Crystal record: InGa2B2P5 (I-4m2)

The starting structure is that of GaP (F-43m), with 2/5 of the Ga replaced by B and 1/5 of the Ga replaced by In in one ordered arrangement.

Method
We optimised the atoms and lattice with plane-wave PBEsol in VASP, keeping the symmetry. We then ran LAK (VASP) on the result. For comparison we relaxed it with the machine-learned potential MACE-MPA-0.

Computing times, on virtual CPUs of a shared server
Method | k-points | Work | Runs | Total CPU time
PBEsol (VASP) | 6×1×1 or 7×7×7 | 4 cells of 10 to 40 atoms, relaxed, some with phonons and elastic constants | 56 | 17 h
LAK (VASP) | 6×1×1 or 7×7×7 | 4 cells of 10 to 40 atoms, fixed geometry | 15 | 7.1 h
This crystal was computed as one of a series. A total includes any relaxation, mostly from another method's geometry, and further runs for band edges, spin states, other properties or references, whose cells and meshes can differ.

The formation energy's elemental references include orthorhombic P.

Structure
The crystal is tetragonal (I-4m2). Its primitive cell in extended XYZ format, in Å:
10
Lattice="0 -3.5793 0 -3.5793 0 0 1.7896 -1.7896 -13.4246" pbc="T T T"
B -1.79 -1.79 -10.67
B 0 -3.579 -2.755
P 0 -1.79 -11.708
P 0 -1.79 -1.716
P -1.79 -3.579 -3.815
P 0 -1.79 -6.712
P -1.79 -3.579 -9.609
Ga 0 -3.579 -8.148
Ga -1.79 -1.79 -5.277
In -1.79 -1.79 0

Properties
Property | PBEsol | MACE-MPA-0 | LAK
Band gap (eV) | 0.36 | n/a | 0.96
Formation energy (eV/atom) | −0.112 | −0.117 | n/a
Volume per atom (Å³) | 17.20 | 17.62 | n/a
Bulk modulus (GPa) | 103 | 87 | n/a

In PBEsol the gap is direct; the valence edge is mainly P p; the conduction edge is mainly B p and P s.

Stability
At 0 K, PBEsol finds no imaginary vibration at the zone centre.